Crystal record: CoNiAl2 (Imm2)

The starting structure is that of NiAl (Pm-3m), with 1/2 of the Ni replaced by Co in one ordered arrangement.

Method
The geometry is from PBE (VASP, 450 eV cutoff) under symmetry constraints. Single-point runs followed with MS2 (VASP). Values from the machine-learned potential MACE-MPA-0 follow a separate relaxation.

Computing times, on virtual CPUs of a shared server
Method | k-points | One run
PBE (VASP) | 8×8×8 | 2.5 min on 12 CPUs
MS2 (VASP) | 8×8×8 | 6.3 min on 16 CPUs
MACE-MPA-0 | n/a | under 1 s on 1 CPU
One run is the wall time to compute the 12-atom cell from scratch, at fixed geometry with those k-points, plus any analysis of its bands, orbitals and charges, which differs between methods.

The density of states is a broadened average over interpolated bands, and can be 20% or more from the value at the Fermi level itself. The spins were started parallel, and another order may lie lower.

Structure
data_CoNiAl2
_symmetry_space_group_name_H-M 'Imm2'
_symmetry_Int_Tables_number 44
_cell_length_a 4.058
_cell_length_b 5.773
_cell_length_c 12.187
_cell_angle_alpha 90
_cell_angle_beta 90
_cell_angle_gamma 90
loop_
_atom_site_label
_atom_site_fract_x
_atom_site_fract_y
_atom_site_fract_z
Al1 0 0.2478 0.4975
Al2 0 0.2517 0.8346
Al3 0 0.2505 0.1678
Co1 0 0.5 0.0026
Co2 0 0 0.3324
Co3 0 0.5 0.3322
Ni1 0 0 0.0008
Ni2 0.5 0 0.1665
Ni3 0 0 0.6655

Properties
Property | Method and value
Formation energy (eV/atom) | PBE gives −0.618, MACE-MPA-0 gives −0.625
Spin moment per atom (μB) | PBE gives 0.14, MS2 gives 0.27
Volume per atom (Å³) | PBE gives 11.90, MACE-MPA-0 gives 11.81
Bulk modulus (GPa) | MACE-MPA-0 gives 178
Density of states within 0.4 eV of E_F (states/eV per atom) | PBE gives 0.54, MS2 gives 0.29

It has no band gap in PBE, and the states at the Fermi level are mainly Co d and Ni d. The force field EAM disagrees on the volume per atom, giving 13.19 Å³.

Experiment
A sample of this composition has been made, with a cell that fits Pm-3m (Muralikrishna et al., 2020).

Stability
At 0 K, MACE-MPA-0 finds no imaginary vibration in a supercell of 48 atoms.